Relaxed structures: FePb2C6N6

Sheets with different numbers of (0001) layers were taken from layered FePb2C6N6, stacked as in the bulk. Each sheet stands free in vacuum, and its atoms and in-plane lattice relaxed.

FePb2C6N6 (P-3), relaxed in LDA+U (VASP) (doubtful: it relaxed to a cell whose proportions differ from the given one's by over 8%):
{"group": "P-3", "cell": {"a": 6.92, "c": 5.545}, "sites": [["C", "6g", 0.0531, 0.2395, 0.8111], ["Fe", "1a", 0, 0, 0], ["N", "6g", 0.0781, 0.392, 0.6939], ["Pb", "2d", "1/3", "2/3", 0.4098]]}

A sheet of FePb2C6N6 (P-3), 1 layer, relaxed in r2SCAN+rVV10 (our DFT code):
15
Lattice="7.5029 0 0 -3.7515 6.4977 0 0 0 19.5578" pbc="T T F"
Pb 3.751 2.166 6.745
N 2.216 1.146 8.051
N 5.402 1.346 8.051
N 3.636 4.006 8.051
C 1.358 0.706 8.708
C 6.213 0.823 8.708
C 3.684 4.969 8.708
Fe 0 0 9.779
C 0.067 1.529 10.85
C -2.461 5.675 10.85
C 2.394 5.792 10.85
N 0.115 2.492 11.507
N -1.651 5.152 11.507
N 1.535 5.352 11.507
Pb 0 4.332 12.813

A sheet of FePb2C6N6 (P-3), 1 layer, relaxed in rVV10 (our DFT code):
15
Lattice="7.6288 0 0 -3.8144 6.6067 0 0 0 19.5578" pbc="T T F"
Pb 3.814 2.202 6.725
N 2.236 1.155 8.026
N 5.511 1.359 8.026
N 3.697 4.093 8.026
C 1.375 0.713 8.693
C 6.324 0.834 8.693
C 3.745 5.06 8.693
Fe 0 0 9.779
C 0.07 1.547 10.865
C -2.509 5.773 10.865
C 2.44 5.893 10.865
N 0.117 2.514 11.532
N -1.696 5.248 11.532
N 1.579 5.452 11.532
Pb 0 4.404 12.832

A sheet of FePb2C6N6 (P-3), 1 layer, relaxed in LDA+U (VASP) (doubtful):
15
Lattice="7.4601 0 0 -3.7301 6.4606 0 0 0 19.5578" pbc="T T F"
Pb 3.73 2.154 6.761
N 2.142 1.237 8.07
N 5.318 1.237 8.07
N 3.73 3.987 8.07
C 1.303 0.753 8.727
C 6.157 0.752 8.727
C 3.73 4.956 8.727
Fe 0 0 9.779
C 0 1.505 10.831
C -2.427 5.708 10.831
C 2.427 5.708 10.831
N 0 2.473 11.488
N -1.588 5.224 11.488
N 1.588 5.224 11.488
Pb 0 4.307 12.797

A sheet of FePb2C6N6 (P-3), 2 layers, relaxed in r2SCAN+rVV10 (our DFT code):
30
Lattice="7.0774 0 0 -3.5387 6.1292 0 0 0 25.052" pbc="T T F"
Pb 3.539 2.043 6.716
N 2.414 0.584 8.026
N 5.365 1.799 8.026
N 2.838 3.747 8.026
C 1.478 0.364 8.693
C 6.023 1.097 8.693
C 3.115 4.667 8.693
Fe 0 0 9.763
C 0.446 1.476 10.829
C -2.483 5.005 10.829
C 2.037 5.777 10.829
N 0.781 2.4 11.466
N -1.851 4.253 11.466
N 1.07 5.605 11.466
Pb 3.539 2.043 12.023
Pb 0 4.086 13.029
N 2.469 0.524 13.586
N 5.389 1.876 13.586
N 2.758 3.729 13.586
C 1.502 0.352 14.223
C 6.022 1.125 14.223
C 3.092 4.653 14.223
Fe 0 0 15.289
C 0.423 1.462 16.359
C -2.484 5.032 16.359
C 2.061 5.765 16.359
N 0.701 2.383 17.026
N -1.826 4.331 17.026
N 1.125 5.545 17.026
Pb 0 4.086 18.336

A sheet of FePb2C6N6 (P-3), 2 layers, relaxed in rVV10 (our DFT code):
30
Lattice="7.1195 0 0 -3.5598 6.1657 0 0 0 25.052" pbc="T T F"
Pb 3.56 2.055 6.58
N 2.451 0.515 7.88
N 5.448 1.865 7.88
N 2.781 3.786 7.88
C 1.505 0.321 8.558
C 6.089 1.143 8.558
C 3.086 4.701 8.558
Fe 0 0 9.643
C 0.504 1.472 10.728
C -2.537 4.994 10.728
C 2.034 5.866 10.728
N 0.87 2.382 11.383
N -1.932 4.221 11.383
N 1.062 5.728 11.383
Pb 3.56 2.055 12.098
Pb 0 4.11 12.954
N 2.498 0.437 13.669
N 5.492 1.945 13.669
N 2.69 3.784 13.669
C 1.526 0.3 14.324
C 6.097 1.172 14.324
C 3.056 4.694 14.324
Fe 0 0 15.409
C 0.474 1.464 16.494
C -2.529 5.023 16.494
C 2.055 5.844 16.494
N 0.779 2.38 17.172
N -1.888 4.301 17.172
N 1.109 5.65 17.172
Pb 0 4.11 18.472

A sheet of FePb2C6N6 (P-3), 2 layers, relaxed in LDA+U (VASP):
30
Lattice="6.9571 0 0 -3.4785 6.025 0 0 0 25.052" pbc="T T F"
Pb 3.479 2.008 6.617
N 2.341 0.59 7.941
N 5.276 1.732 7.941
N 2.819 3.703 7.941
C 1.436 0.355 8.65
C 5.932 1.066 8.65
C 3.068 4.604 8.65
Fe 0 0 9.723
C 0.472 1.434 10.778
C -2.473 4.899 10.778
C 2.001 5.717 10.778
N 0.836 2.336 11.438
N -1.874 4.133 11.438
N 1.038 5.581 11.438
Pb 3.479 2.008 12.086
Pb 0 4.017 12.966
N 2.441 0.444 13.614
N 5.352 1.892 13.614
N 2.642 3.689 13.614
C 1.478 0.308 14.274
C 5.951 1.126 14.274
C 3.007 4.591 14.274
Fe 0 0 15.329
C 0.411 1.421 16.402
C -2.453 4.959 16.402
C 2.042 5.67 16.402
N 0.66 2.322 17.111
N -1.798 4.293 17.111
N 1.138 5.436 17.111
Pb 0 4.017 18.435
